Crystal record: Ba3CaSr4Cd8 (R3m)

This crystal was built from BaSrZn2 (R3m) by replacing Zn by Cd, then replacing 25% of the Ba by Ca in an ordered pattern.

Method
Structure relaxed by r2SCAN in our DFT code. Relaxed separately: the hybrid HSE06 (our DFT code) and PBEsol (our DFT code).

Computing times, on virtual CPUs of a shared AMD EPYC server
Method | k-points | One run
r2SCAN (our DFT code) | 4×4×4 | 1.9 min on 2 CPUs
r2SCAN (VASP) | 4×4×4 | not given
PBEsol (our DFT code) | 4×4×4 | 1.7 min on 1 CPU
HISS (our DFT code) | 4×4×4 | 88 s on 12 CPUs
HSE06 (our DFT code) | 4×4×4 | 1.8 min on 12 CPUs
One run is the wall time to compute the 16-atom cell from scratch, at fixed geometry with those k-points, plus any analysis of its bands, orbitals and charges, which differs between methods.

HSE06 tends to make a metal's bands too wide and its moments too large, so a GGA is often nearer to measurement. The density of states is a broadened average over interpolated bands, and can be 20% or more from the value at the Fermi level itself.

Structure
{"space_group": "R3m (No. 160, hexagonal axes)", "abc_angstrom": [9.976, 9.976, 22.625], "angles": [90, 90, 120], "sites": [["Cd", "3a", 0, 0, 0.5671], ["Cd", "9b", 0.336, 0.168, 0.2473], ["Cd", "9b", 0.5002, 0.0003, 0.24], ["Cd", "3a", 0, 0, 0.2511], ["Sr", "9b", 0.1568, 0.3136, 0.1572], ["Sr", "3a", 0, 0, 0.8267], ["Ca", "3a", 0, 0, 0.9932], ["Ba", "9b", 0.5043, 0.0085, 0.0054]]}

Stability
At 0 K, PBEsol finds no imaginary vibration at the zone centre, though the machine-learned potential PET-OMat-S finds a vibration that is very soft or unstable. Its r2SCAN energy of mixing from BaSrCd2 and CaSrCd2 in the R3m structure is +3 meV/atom.

Properties
Property | r2SCAN | HSE06 | PBEsol
Formation energy (eV/atom) | −0.255 | −0.230 | −0.219
Volume per atom (Å³) | 40.62 | 41.48 | 38.05
Bulk modulus (GPa) | n/a | n/a | 16
Density of states within 0.4 eV of E_F (states/eV per atom) | 0.84 | 0.74 | 0.88
Shear modulus (GPa) | n/a | n/a | 10
Debye temperature from elasticity (K) | n/a | n/a | 141

It has no band gap in r2SCAN. It has none in HISS or HSE06 either.